Relaxed structures: Li2SnI4

In Li2SnI4, a fraction x of the Sn atoms was replaced by Pb. Every composition used one cell of 14 atoms with 2 of these sites, and the atoms and the lattice relaxed.

Li2SnI4 (C2/m), relaxed in PBEsol (GPAW):
{"group": "C2/m", "cell": {"a": 15.691, "b": 4.389, "c": 7.331, "beta": 114.72}, "sites": [["I", "4i", 0.1267, 0, 0.4627], ["I", "4i", 0.1405, 0.5, 0.9774], ["Li", "4i", 0.2313, 0.5, 0.6858], ["Sn", "2a", 0, 0, 0]]}

Li2PbI4 (P-1), relaxed in PBEsol (GPAW):
{"group": "P-1", "cell": {"a": 4.458, "b": 7.319, "c": 8.189, "alpha": 67.2, "beta": 74.21, "gamma": 89.97}, "sites": [["I", "2i", 0.1285, 0.4654, 0.7428], ["I", "2i", 0.358, 0.0226, 0.284], ["Li", "2i", 0.2718, 0.3173, 0.4573], ["Pb", "1a", 0, 0, 0]]}
